Relaxed structures: NbAl3

A uniaxial stress strained NbAl3 along [100]. Positive strain is tensile. The atoms and the rest of the lattice relaxed, so that the only stress is the imposed one.

NbAl3 (I4/mmm), relaxed in MS-B86bl (VASP):
{"group": "I4/mmm", "cell": {"a": 3.849, "c": 8.616}, "sites": [["Al", "2b", 0, 0, 0.5], ["Al", "4d", 0, 0.5, 0.25], ["Nb", "2a", 0, 0, 0]]}

NbAl3 (I4/mmm), -0.5% uniaxial strain along [100], relaxed in r2SCAN (our DFT code):
{"group": "Immm", "cell": {"a": 3.815, "b": 3.841, "c": 8.582}, "sites": [["Al", "2c", 0, 0, 0.5], ["Al", "4j", 0, 0.5, 0.2501], ["Nb", "2a", 0, 0, 0]]}

NbAl3 (I4/mmm), -0.5% uniaxial strain along [100], relaxed in PBEsol (our DFT code):
{"group": "Immm", "cell": {"a": 3.804, "b": 3.83, "c": 8.574}, "sites": [["Al", "2c", 0, 0, 0.5], ["Al", "4j", 0, 0.5, 0.2501], ["Nb", "2a", 0, 0, 0]]}

NbAl3 (I4/mmm), -0.5% uniaxial strain along [100], relaxed in MS-B86bl (VASP):
{"group": "Immm", "cell": {"a": 3.83, "b": 3.856, "c": 8.621}, "sites": [["Al", "2c", 0, 0, 0.5], ["Al", "4j", 0, 0.5, 0.2501], ["Nb", "2a", 0, 0, 0]]}

NbAl3 (I4/mmm), -0.5% uniaxial strain along [100], relaxed in revTPSS (VASP):
{"group": "Immm", "cell": {"a": 3.809, "b": 3.835, "c": 8.58}, "sites": [["Al", "2c", 0, 0, 0.5], ["Al", "4j", 0, 0.5, 0.2501], ["Nb", "2a", 0, 0, 0]]}

NbAl3 (I4/mmm), -0.5% uniaxial strain along [100], relaxed in HSE06 (our DFT code):
{"group": "Immm", "cell": {"a": 3.809, "b": 3.835, "c": 8.59}, "sites": [["Al", "2c", 0, 0, 0.5], ["Al", "4j", 0, 0.5, 0.2501], ["Nb", "2a", 0, 0, 0]]}

NbAl3 (I4/mmm), -1% uniaxial strain along [100], relaxed in r2SCAN (our DFT code):
{"group": "Immm", "cell": {"a": 3.796, "b": 3.848, "c": 8.588}, "sites": [["Al", "2c", 0, 0, 0.5], ["Al", "4j", 0, 0.5, 0.2502], ["Nb", "2a", 0, 0, 0]]}

NbAl3 (I4/mmm), -1% uniaxial strain along [100], relaxed in PBEsol (our DFT code):
{"group": "Immm", "cell": {"a": 3.785, "b": 3.838, "c": 8.579}, "sites": [["Al", "2c", 0, 0, 0.5], ["Al", "4j", 0, 0.5, 0.2502], ["Nb", "2a", 0, 0, 0]]}

NbAl3 (I4/mmm), -1% uniaxial strain along [100], relaxed in MS-B86bl (VASP):
{"group": "Immm", "cell": {"a": 3.81, "b": 3.863, "c": 8.627}, "sites": [["Al", "2c", 0, 0, 0.5], ["Al", "4j", 0, 0.5, 0.2502], ["Nb", "2a", 0, 0, 0]]}

NbAl3 (I4/mmm), -1% uniaxial strain along [100], relaxed in revTPSS (VASP):
{"group": "Immm", "cell": {"a": 3.79, "b": 3.842, "c": 8.585}, "sites": [["Al", "2c", 0, 0, 0.5], ["Al", "4j", 0, 0.5, 0.2502], ["Nb", "2a", 0, 0, 0]]}

NbAl3 (I4/mmm), -1% uniaxial strain along [100], relaxed in HSE06 (our DFT code):
{"group": "Immm", "cell": {"a": 3.789, "b": 3.841, "c": 8.595}, "sites": [["Al", "2c", 0, 0, 0.5], ["Al", "4j", 0, 0.5, 0.2503], ["Nb", "2a", 0, 0, 0]]}

NbAl3 (I4/mmm), -1.5% uniaxial strain along [100], relaxed in r2SCAN (our DFT code):
{"group": "Immm", "cell": {"a": 3.777, "b": 3.855, "c": 8.593}, "sites": [["Al", "2c", 0, 0, 0.5], ["Al", "4j", 0, 0.5, 0.2503], ["Nb", "2a", 0, 0, 0]]}

NbAl3 (I4/mmm), -1.5% uniaxial strain along [100], relaxed in PBEsol (our DFT code):
{"group": "Immm", "cell": {"a": 3.766, "b": 3.845, "c": 8.585}, "sites": [["Al", "2c", 0, 0, 0.5], ["Al", "4j", 0, 0.5, 0.2503], ["Nb", "2a", 0, 0, 0]]}

NbAl3 (I4/mmm), -1.5% uniaxial strain along [100], relaxed in LDA (VASP):
{"group": "Immm", "cell": {"a": 3.741, "b": 3.82, "c": 8.537}, "sites": [["Al", "2c", 0, 0, 0.5], ["Al", "4j", 0, 0.5, 0.2503], ["Nb", "2a", 0, 0, 0]]}

NbAl3 (I4/mmm), -1.5% uniaxial strain along [100], relaxed in MS-B86bl (VASP):
{"group": "Immm", "cell": {"a": 3.791, "b": 3.87, "c": 8.632}, "sites": [["Al", "2c", 0, 0, 0.5], ["Al", "4j", 0, 0.5, 0.2504], ["Nb", "2a", 0, 0, 0]]}

NbAl3 (I4/mmm), -1.5% uniaxial strain along [100], relaxed in revTPSS (VASP):
{"group": "Immm", "cell": {"a": 3.77, "b": 3.85, "c": 8.59}, "sites": [["Al", "2c", 0, 0, 0.5], ["Al", "4j", 0, 0.5, 0.2503], ["Nb", "2a", 0, 0, 0]]}

NbAl3 (I4/mmm), -1.5% uniaxial strain along [100], relaxed in HSE06 (our DFT code):
{"group": "Immm", "cell": {"a": 3.77, "b": 3.848, "c": 8.6}, "sites": [["Al", "2c", 0, 0, 0.5], ["Al", "4j", 0, 0.5, 0.2504], ["Nb", "2a", 0, 0, 0]]}

NbAl3 (I4/mmm), -1.5% uniaxial strain along [100], relaxed in WC (SIESTA):
{"group": "Immm", "cell": {"a": 3.774, "b": 3.852, "c": 8.592}, "sites": [["Al", "2c", 0, 0, 0.5], ["Al", "4j", 0, 0.5, 0.2503], ["Nb", "2a", 0, 0, 0]]}

NbAl3 (I4/mmm), -1.5% uniaxial strain along [100], other dimensions held, relaxed in r2SCAN (our DFT code):
{"group": "Immm", "cell": {"a": 3.777, "b": 3.834, "c": 8.577}, "sites": [["Al", "2c", 0, 0, 0.5], ["Al", "4j", 0, 0.5, 0.2502], ["Nb", "2a", 0, 0, 0]]}

NbAl3 (I4/mmm), -1.5% uniaxial strain along [100], other dimensions held, relaxed in PBEsol (our DFT code):
{"group": "Immm", "cell": {"a": 3.766, "b": 3.824, "c": 8.569}, "sites": [["Al", "2c", 0, 0, 0.5], ["Al", "4j", 0, 0.5, 0.2502], ["Nb", "2a", 0, 0, 0]]}

NbAl3 (I4/mmm), -1.5% uniaxial strain along [100], other dimensions held, relaxed in MS-B86bl (VASP):
{"group": "Immm", "cell": {"a": 3.791, "b": 3.849, "c": 8.616}, "sites": [["Al", "2c", 0, 0, 0.5], ["Al", "4j", 0, 0.5, 0.2502], ["Nb", "2a", 0, 0, 0]]}

NbAl3 (I4/mmm), -1.5% uniaxial strain along [100], other dimensions held, relaxed in revTPSS (VASP):
{"group": "Immm", "cell": {"a": 3.77, "b": 3.828, "c": 8.575}, "sites": [["Al", "2c", 0, 0, 0.5], ["Al", "4j", 0, 0.5, 0.2502], ["Nb", "2a", 0, 0, 0]]}

NbAl3 (I4/mmm), -1.5% uniaxial strain along [100], other dimensions held, relaxed in HSE06 (our DFT code):
{"group": "Immm", "cell": {"a": 3.77, "b": 3.828, "c": 8.585}, "sites": [["Al", "2c", 0, 0, 0.5], ["Al", "4j", 0, 0.5, 0.2503], ["Nb", "2a", 0, 0, 0]]}
